Monoclinic Ca2HfTeO6 from first principles

This crystal was derived from Ca2TiTeO6 (P-1; itself made from Ca2WVO6 by substitution) by replacing Ti by Hf.

Method
Structure relaxed by PBE in the program VASP. Also run on that structure: r2SCAN+rVV10 (VASP). Relaxed separately: the machine-learned potential SevenNet-l3i5.

Computing times, on virtual CPUs of a shared server
Method | k-points | One run
PBE (VASP) | 7×7×7 | 2.1 min on 4 CPUs
r2SCAN+rVV10 (VASP) | 7×7×7 | 6.2 min on 4 CPUs
SevenNet-l3i5 | n/a | under 1 s on 1 CPU
One run is the wall time to compute the 10-atom cell from scratch, at fixed geometry with those k-points, plus any analysis of its bands, orbitals and charges, which differs between methods.

A machine-learned potential finds that this structure, once disturbed, distorts and gains at least 29 meV per atom. Spin-orbit coupling is left out of the properties listed below, though the crystal holds Te.

Structure
data_Ca2HfTeO6
_symmetry_space_group_name_H-M 'C2/m'
_symmetry_Int_Tables_number 12
_cell_length_a 9.962
_cell_length_b 5.845
_cell_length_c 5.749
_cell_angle_alpha 90
_cell_angle_beta 124.69
_cell_angle_gamma 90
loop_
_atom_site_label
_atom_site_fract_x
_atom_site_fract_y
_atom_site_fract_z
O1 0.0696 0.2536 0.327
O2 0.2584 0 0.1348
Ca1 0.2487 0 0.7195
Hf1 0 0.5 0.5
Te1 0 0 0

Ca has 5 O at 2.33 to 2.44 Å; Hf has 6 O at 2.08 to 2.11 Å; Te has 6 O at 2.17 to 2.23 Å.

Stability
At 0 K, SevenNet-l3i5 finds it unstable, with imaginary vibration at the zone centre (down to 202i cm⁻¹).

Properties
Band gap (eV): PBE gives 2.16, r2SCAN+rVV10 gives 2.39
Formation energy (eV/atom): PBE gives −2.553
Volume per atom (Å³): PBE gives 13.76, SevenNet-l3i5 gives 13.66
Bulk modulus (GPa): SevenNet-l3i5 gives 139

In PBE the gap is indirect; the valence edge is mainly O p and Te s; the conduction edge is mainly Hf d and Te p.